Relaxed structures: La2LuNiAl3Ge2

A uniaxial stress strained La2LuNiAl3Ge2 along [010]. Positive strain is tensile. Indices refer to the conventional cell of the ordered crystal (Amm2). On the hexagonal axes of the simpler crystal in which La and Lu aren't told apart, [010] is of the type <10-10>. The atoms and the rest of the lattice relaxed, so that the only stress is the imposed one.

La2LuNiAl3Ge2 (Amm2), +1% uniaxial strain along [010], relaxed in r2SCAN (VASP):
{"group": "Amm2", "cell": {"a": 4.166, "b": 13.065, "c": 6.962}, "sites": [["Al", "2b", 0.5, 0, 0.2281], ["Al", "4e", 0.5, 0.1003, 0.8785], ["Ge", "4e", 0.5, 0.1478, 0.5093], ["La", "4d", 0, 0.2036, 0.1992], ["Lu", "2a", 0, 0, 0.5984], ["Ni", "2a", 0, 0, 0.9997]]}

La2LuNiAl3Ge2 (Amm2), +1% uniaxial strain along [010], relaxed in PBEsol (VASP):
{"group": "Amm2", "cell": {"a": 4.181, "b": 12.567, "c": 6.969}, "sites": [["Al", "2b", 0.5, 0, 0.2287], ["Al", "4e", 0.5, 0.1061, 0.8806], ["Ge", "4e", 0.5, 0.1517, 0.5062], ["La", "4d", 0, 0.2034, 0.2008], ["Lu", "2a", 0, 0, 0.6008], ["Ni", "2a", 0, 0, 0.9953]]}

La2LuNiAl3Ge2 (Amm2), +2% uniaxial strain along [010], relaxed in r2SCAN (VASP):
{"group": "Amm2", "cell": {"a": 4.152, "b": 13.195, "c": 6.944}, "sites": [["Al", "2b", 0.5, 0, 0.2285], ["Al", "4e", 0.5, 0.0992, 0.878], ["Ge", "4e", 0.5, 0.1471, 0.5098], ["La", "4d", 0, 0.2037, 0.1988], ["Lu", "2a", 0, 0, 0.5975], ["Ni", "2a", 0, 0, 0.0008]]}

La2LuNiAl3Ge2 (Amm2), +2% uniaxial strain along [010], relaxed in PBEsol (VASP):
{"group": "Amm2", "cell": {"a": 4.165, "b": 12.692, "c": 6.951}, "sites": [["Al", "2b", 0.5, 0, 0.2291], ["Al", "4e", 0.5, 0.105, 0.8801], ["Ge", "4e", 0.5, 0.1508, 0.5067], ["La", "4d", 0, 0.2035, 0.2002], ["Lu", "2a", 0, 0, 0.6], ["Ni", "2a", 0, 0, 0.9968]]}

La2LuNiAl3Ge2 (Amm2), +3% uniaxial strain along [010], relaxed in r2SCAN (VASP):
{"group": "Amm2", "cell": {"a": 4.137, "b": 13.324, "c": 6.924}, "sites": [["Al", "2b", 0.5, 0, 0.2289], ["Al", "4e", 0.5, 0.0981, 0.8775], ["Ge", "4e", 0.5, 0.1465, 0.5103], ["La", "4d", 0, 0.2039, 0.1983], ["Lu", "2a", 0, 0, 0.5967], ["Ni", "2a", 0, 0, 0.0023]]}

La2LuNiAl3Ge2 (Amm2), +3% uniaxial strain along [010], relaxed in PBEsol (VASP):
{"group": "Amm2", "cell": {"a": 4.148, "b": 12.816, "c": 6.934}, "sites": [["Al", "2b", 0.5, 0, 0.2295], ["Al", "4e", 0.5, 0.1039, 0.8796], ["Ge", "4e", 0.5, 0.1501, 0.5073], ["La", "4d", 0, 0.2036, 0.1996], ["Lu", "2a", 0, 0, 0.5991], ["Ni", "2a", 0, 0, 0.9984]]}

La2LuNiAl3Ge2 (Amm2), +3% uniaxial strain along [010], other dimensions held, relaxed in r2SCAN (VASP):
{"group": "Amm2", "cell": {"a": 4.183, "b": 13.324, "c": 6.978}, "sites": [["Al", "2b", 0.5, 0, 0.2279], ["Al", "4e", 0.5, 0.0984, 0.8776], ["Ge", "4e", 0.5, 0.1468, 0.5102], ["La", "4d", 0, 0.2032, 0.1987], ["Lu", "2a", 0, 0, 0.598], ["Ni", "2a", 0, 0, 0.001]]}

La2LuNiAl3Ge2 (Amm2), +3% uniaxial strain along [010], other dimensions held, relaxed in PBEsol (VASP):
{"group": "Amm2", "cell": {"a": 4.198, "b": 12.816, "c": 6.988}, "sites": [["Al", "2b", 0.5, 0, 0.2286], ["Al", "4e", 0.5, 0.1042, 0.88], ["Ge", "4e", 0.5, 0.1505, 0.5071], ["La", "4d", 0, 0.2031, 0.2], ["Lu", "2a", 0, 0, 0.6005], ["Ni", "2a", 0, 0, 0.9968]]}
